WAlSe4 (Cmmm)

This crystal was modelled from WAlO4 (Cmmm) by replacing O by S, then replacing S by Se.

The geometry is from r2SCAN (500 eV cutoff) under symmetry constraints. Values from the hybrid HSE06, PBEsol and the machine-learned potential SevenNet-l3i5 follow a separate relaxation.

Computing times, on virtual CPUs of a shared AMD EPYC server
Method | k-points | One run
r2SCAN | 7×7×11 | 90 s on 1 CPU
PBEsol | 7×7×11 | 40 s on 1 CPU
r2SCAN+SOC | 7×7×11 | 1.8 min on 2 CPUs
HSE06 | 6×6×9 | 69 s on 6 CPUs
SevenNet-l3i5 | n/a | under 1 s on 1 CPU
One run is the wall time to compute the 6-atom cell from scratch, at fixed geometry with those k-points, plus any analysis of its bands, orbitals and charges, which differs between methods.

A machine-learned potential finds that this structure, once disturbed, distorts and gains at least 113 meV per atom. HSE06 tends to make a metal's bands too wide and its moments too large, so a GGA is often nearer to measurement. The density of states is a broadened average over interpolated bands, and can be 20% or more from the value at the Fermi level itself.

data_WAlSe4
_symmetry_space_group_name_H-M 'Cmmm'
_symmetry_Int_Tables_number 65
_cell_length_a 8.353
_cell_length_b 8.929
_cell_length_c 3.615
_cell_angle_alpha 90
_cell_angle_beta 90
_cell_angle_gamma 90
loop_
_atom_site_label
_atom_site_fract_x
_atom_site_fract_y
_atom_site_fract_z
Se1 0.1968 0 0.5
Se2 0 0.3035 0
Al1 0 0 0
W1 0 0.5 0.5

Property | r2SCAN | HSE06 | PBEsol | SevenNet-l3i5
Formation energy (eV/atom) | −0.381 | −0.307 | −0.301 | −0.314
Volume per atom (Å³) | 22.47 | 22.38 | 21.82 | 23.31
Density of states within 0.4 eV of E_F (states/eV per atom) | 0.58 | 0.46 | 0.62 | n/a

It has no band gap in r2SCAN, and the states at the Fermi level are mainly W d and Se p. It has none in HSE06 either.

At 0 K, r2SCAN finds it unstable, with imaginary vibration at the zone centre (down to 102i cm⁻¹).